Ti2RuNiP2 (I-42d)

Ti2RuNiP2 was built from Ti2RuNiSb2 (I-42d) by replacing Sb by P.

Method
HSE06: hybrid DFT (VASP), gave the structure
r2SCAN: meta-GGA DFT (VASP), relaxed for itself
MACE-MPA-0: machine-learned potential, relaxed for itself
TASK: meta-GGA DFT (GPAW), at the HSE06 geometry

Computing times, on virtual CPUs of a shared Intel Xeon server
Method | k-points | One run
HSE06 (VASP) | 3×3×3 | not given
r2SCAN (VASP) | 6×6×6 | not given
TASK (GPAW) | 6×6×6 | 8.5 min on 8 CPUs
HSE12s (VASP) | 3×3×3 | not given
MACE-MPA-0 | n/a | under 1 s on 1 CPU
PBEsol+DMFT (w2dynamics) | 6×6×6 | not given
One run is the wall time to compute the 12-atom cell from scratch, at fixed geometry with those k-points, plus any analysis of its bands, orbitals and charges, which differs between methods. Semilocal runs correct the energies, forces and stresses of HSE06 (VASP) for a coarse k-mesh, and a single run's time leaves them out. DMFT's k-points and times are for primitive cells, which can have fewer atoms, and one run covers its bands and all the iterations of its loop.

The properties listed below are for a state with no moment on Ni. The formation energy's elemental references include orthorhombic P. The HSE06 k-mesh is coarse, which can put its gap about 0.05 eV off.

Structure
The crystal is tetragonal (I-42d). Its primitive cell in extended XYZ format, in Å:
12
Lattice="-2.7912 2.7912 5.5691 2.7912 -2.7912 5.5691 2.7912 2.7912 -5.5691" pbc="T T T"
Ti 1.396 1.452 4.177
Ti 1.452 -1.396 6.961
Ti 1.396 1.34 -1.392
Ti 1.34 4.187 1.392
Ni 0 2.791 2.785
Ni 0 0 0
Ru 2.791 0 2.785
Ru 0 0 5.569
P 4.187 1.375 -1.392
P 1.375 1.396 1.392
P -1.396 1.416 4.177
P 1.416 1.396 6.961

Stability
At 0 K, MACE-MPA-0 finds no imaginary vibration at the zone centre.

Properties
Property | Method and value
Band gap (eV) | HSE06 gives 1.01, r2SCAN gives 0.57, TASK gives 0.68
Formation energy (eV/atom) | HSE06 gives −1.003, r2SCAN gives −0.929, MACE-MPA-0 gives −0.701
Volume per atom (Å³) | HSE06 gives 14.46, r2SCAN gives 14.69, MACE-MPA-0 gives 14.89
Bulk modulus (GPa) | MACE-MPA-0 gives 176
Harmonic-mean electron mass (m_e) | r2SCAN gives 1.143
Harmonic-mean hole mass (m_e) | r2SCAN gives 0.63

In HSE06 the gap is indirect; the conduction edge is mainly Ti d and Ni d. Dynamical mean-field theory (PBEsol+DMFT in w2dynamics; U = 8.5 eV and J = 0.93 eV on Ni d; U = 4.7 eV and J = 0.62 eV on Ru d; U = 3.7 eV and J = 0.57 eV on Ti d; a static U of 2 eV on P p) describes the paramagnet at 600 K. Such results depend on U and J, and a gap is typically 0.6 eV off. The paramagnet is an insulator, whose states are 75% Ti and Ni and Ru d just below the gap and 88% just above. It has a gap of about 0.4 eV and no large unscreened d moment.